Relaxed structures: Ba2ZrTiO6

In Ba2ZrTiO6, every Ti atom was replaced by Nb or Hf. Each began in the structure of Ba2ZrTiO6, and the atoms and the lattice relaxed within its symmetry.

Ba2ZrNbO6 (Fm-3m), relaxed in PBEsol (VASP):
{"group": "Fm-3m", "cell": {"a": 8.27}, "sites": [["Ba", "8c", 0.25, 0.25, 0.25], ["Nb", "4a", 0, 0, 0], ["O", "24e", 0, 0, 0.245], ["Zr", "4b", 0, 0, 0.5]]}

Ba2ZrHfO6 (Fm-3m), held on the lattice of Ba2ZrTiO6, relaxed in PBEsol (VASP):
{"group": "Fm-3m", "cell": {"a": 8.166}, "sites": [["Ba", "8c", 0.25, 0.25, 0.25], ["Hf", "4a", 0, 0, 0], ["O", "24e", 0, 0, 0.2489], ["Zr", "4b", 0, 0, 0.5]]}
